Relaxed structures: BN

In a sheet of BN, a fraction x of the N atoms was replaced by P. Every composition used one cell of 8 atoms with 4 of these sites, and the atoms and the in-plane lattice relaxed.

A sheet of B4PN3, unstable to distortion according to a learned potential, relaxed in PBE (VASP):
8
Lattice="5.4048 0 0 -2.7024 4.6807 0 0 0 13" pbc="T T F"
B 2.702 0 6.5
P 0 1.56 6.5
N 2.702 1.569 6.5
B 1.511 2.433 6.5
B 3.894 2.433 6.5
N -1.359 3.896 6.5
N 1.359 3.896 6.5
B 2.702 4.496 6.5

A sheet of B2PN, relaxed in PBE (VASP):
8
Lattice="5.6662 0 0 -2.8331 5.0508 0 0 0 13" pbc="T T F"
P 0 1.666 6.5
P 2.833 1.666 6.5
B -1.417 2.747 6.5
B 1.417 2.747 6.5
N -1.417 4.205 6.5
N 1.417 4.205 6.5
B 0 4.85 6.5
B 2.833 4.85 6.5

A sheet of B4P3N, unstable to distortion according to a learned potential, relaxed in PBE (VASP):
8
Lattice="6.0934 0 0 -3.0467 5.277 0 0 0 13" pbc="T T F"
P -0.013 1.751 6.5
P 3.06 1.751 6.5
B 1.523 2.639 6.5
B -1.523 2.872 6.5
N -1.523 4.398 6.5
P 1.523 4.413 6.5
B -2.844 5.16 6.5
B -0.202 5.16 6.5
